Crystal record: PtAuSn6 (R-3)

PtAuSn6 was built from NiAgSn6 (R-3) by replacing Ni by Pt, then replacing Ag by Au.

Method
Structure relaxed by PBEsol in a DFT program. Relaxed separately: the hybrid HSE06, the machine-learned potential PET-OMAD-S and r2SCAN.

Computing times, on virtual CPUs of a shared AMD EPYC server
Method | k-points | One run
PBEsol | 7×7×7 | 46 s on 1 CPU
r2SCAN | 7×7×7 | 47 s on 1 CPU
HSE06 | 6×6×6 | 36 s on 8 CPUs
PET-OMAD-S | n/a | under 1 s on 1 CPU
One run is the wall time to compute the 8-atom cell from scratch, at fixed geometry with those k-points, plus any analysis of its bands, orbitals and charges, which differs between methods.

PBEsol: This metal's shear constants change too much with the k-mesh or smearing to give. HSE06 tends to make a metal's bands too wide and its moments too large, so a GGA is often nearer to measurement. The density of states is a broadened average over interpolated bands, and can be 20% or more from the value at the Fermi level itself.

Structure
The crystal is trigonal (R-3). Its primitive cell in POSCAR format:
PtAuSn6
1.0
3.2745 1.8906 5.2651
-3.2745 1.8906 5.2651
0 -3.7811 5.2651
Pt Au Sn
1 1 6
Direct
0 0 0
0.5 0.5 0.5
0.9775 0.237 0.5364
0.0225 0.763 0.4636
0.237 0.5364 0.9775
0.763 0.4636 0.0225
0.5364 0.9775 0.237
0.4636 0.0225 0.763

Properties
Property | PBEsol | HSE06 | PET-OMAD-S | r2SCAN
Formation energy (eV/atom) | −0.197 | −0.127 | −0.168 | −0.099
Volume per atom (Å³) | 24.45 | 24.82 | 24.60 | 25.02
Bulk modulus (GPa) | 69 | 66 | n/a | 67
Density of states at E_F (states/eV per atom) | 0.42 | 0.32 | n/a | 0.40
Highest phonon at Γ (cm⁻¹) | 174 | n/a | 173 | 169

It has no band gap in PBEsol. It has none in HSE06 either.

Stability
At 0 K, PBEsol finds no imaginary vibration at the zone centre, though PET-OMAD-S finds almost no stiffness against one strain.